Crystal record: Ti4SiSn (C2/m)

This crystal was derived from Ti4AlSn (C2/m) by replacing Al by Si.

We optimised the atoms and lattice with plane-wave r2SCAN in our DFT code, keeping the symmetry. For comparison we relaxed it with the hybrid HSE06 (our DFT code).

Computing times, on virtual CPUs of a shared AMD EPYC server
Method | k-points | One run
r2SCAN (our DFT code) | 12×12×5 | 64 s on 1 CPU
r2SCAN-L (VASP) | 12×12×5 | not given
r2SCAN+SOC (our DFT code) | 12×12×5 | 1.8 min on 2 CPUs
HSE06 (our DFT code) | 10×10×4 | 53 s on 4 CPUs
HSE12s (our DFT code) | 10×10×4 | 54 s on 4 CPUs
One run is the wall time to compute the 6-atom cell from scratch, at fixed geometry with those k-points, plus any analysis of its bands, orbitals and charges, which differs between methods.

The plasma energy is the unscreened one, from the bands' slopes on the Fermi surface, which was sampled on a fine grid of its own, and not on the k-mesh. It is not the plasmon's energy, which is shifted by transitions between bands. Among metals that have been measured, Drude fits to optical data mostly come within 10% of such values for simple and noble metals. They are up to about 40% lower for transition metals and their compounds, and lower still for strongly correlated ones. The mean over directions is a root mean square. The resistivity is only the part that phonons cause in a perfect, ordered crystal, by the Boltzmann equation with harmonic phonons and no thermal expansion. In tests, half of 74 compounds measured 1.1 to 2 times r2SCAN's value, or 1.2 to 2.1 times PBEsol's, in part from their defects. A quarter measured more, carbides often several times as much, and a few about a third less than was computed. The mean over directions is the inverse of the mean conductivity, and is near a polycrystal's value. HSE06 tends to make a metal's bands too wide and its moments too large, so a GGA is often nearer to measurement.

The crystal is monoclinic, C2/m (No. 12), with a = 9.453 Å, b = 3.232 Å, c = 7.106 Å, β = 111.9°. Its sites are Si 2a (0, 0, 0); Ti 4i (0.665, 0, 0.316), 4i (0.336, 0, 0.154); Sn 2c (0, 0, 1/2).

At 0 K, r2SCAN finds no imaginary vibration in a supercell of 192 atoms.

Property | Method and value
Formation energy (eV/atom) | r2SCAN gives −0.408, HSE06 gives −0.412
Volume per atom (Å³) | r2SCAN gives 16.79, HSE06 gives 16.60
Resistivity from phonons at 300 K (mean over directions), in μΩ cm | r2SCAN gives 57.0
Drude plasma energy (mean over directions), in eV | r2SCAN gives 2.98

It has no band gap in r2SCAN, and the states at the Fermi level are mainly Ti d. It has none in HSE06 or HSE12s either.